Relaxed structures: Mg6CuSn

Biaxial strain was applied to Mg6CuSn in the (001) plane. Positive strain is tensile. Indices refer to the conventional cell of the ordered crystal (Amm2). On the hexagonal axes of the simpler crystal in which Mg and Cu aren't told apart, (001) is of the type {10-10}. The atoms and the rest of the lattice relaxed, so that the only stress is the imposed one.

Mg6CuSn (Amm2), +1% biaxial strain in the (001) plane, relaxed in PBE (VASP):
{"group": "Amm2", "cell": {"a": 5.011, "b": 6.236, "c": 11.006}, "sites": [["Cu", "2a", 0, 0, 0.8673], ["Mg", "2a", 0, 0, 0.3309], ["Mg", "2b", 0.5, 0, 0.165], ["Mg", "4d", 0, 0.2459, 0.0795], ["Mg", "4e", 0.5, 0.24, 0.9072], ["Sn", "2b", 0.5, 0, 0.6634]]}

Mg6CuSn (Amm2), +2% biaxial strain in the (001) plane, relaxed in PBE (VASP):
{"group": "Amm2", "cell": {"a": 5.06, "b": 6.298, "c": 10.86}, "sites": [["Cu", "2a", 0, 0, 0.8651], ["Mg", "2a", 0, 0, 0.3327], ["Mg", "2b", 0.5, 0, 0.1644], ["Mg", "4d", 0, 0.2455, 0.0815], ["Mg", "4e", 0.5, 0.2393, 0.9068], ["Sn", "2b", 0.5, 0, 0.6613]]}

Mg6CuSn (Amm2), +3% biaxial strain in the (001) plane, relaxed in PBE (VASP):
{"group": "Amm2", "cell": {"a": 5.11, "b": 6.36, "c": 10.716}, "sites": [["Cu", "2a", 0, 0, 0.8632], ["Mg", "2a", 0, 0, 0.3348], ["Mg", "2b", 0.5, 0, 0.1635], ["Mg", "4d", 0, 0.2455, 0.0837], ["Mg", "4e", 0.5, 0.2385, 0.906], ["Sn", "2b", 0.5, 0, 0.659]]}

Mg6CuSn (Amm2), +3% biaxial strain in the (001) plane, other dimensions held, relaxed in PBE (VASP):
{"group": "Amm2", "cell": {"a": 5.11, "b": 6.36, "c": 11.122}, "sites": [["Cu", "2a", 0, 0, 0.8736], ["Mg", "2a", 0, 0, 0.3314], ["Mg", "2b", 0.5, 0, 0.1639], ["Mg", "4d", 0, 0.2462, 0.0802], ["Mg", "4e", 0.5, 0.2385, 0.9052], ["Sn", "2b", 0.5, 0, 0.6601]]}
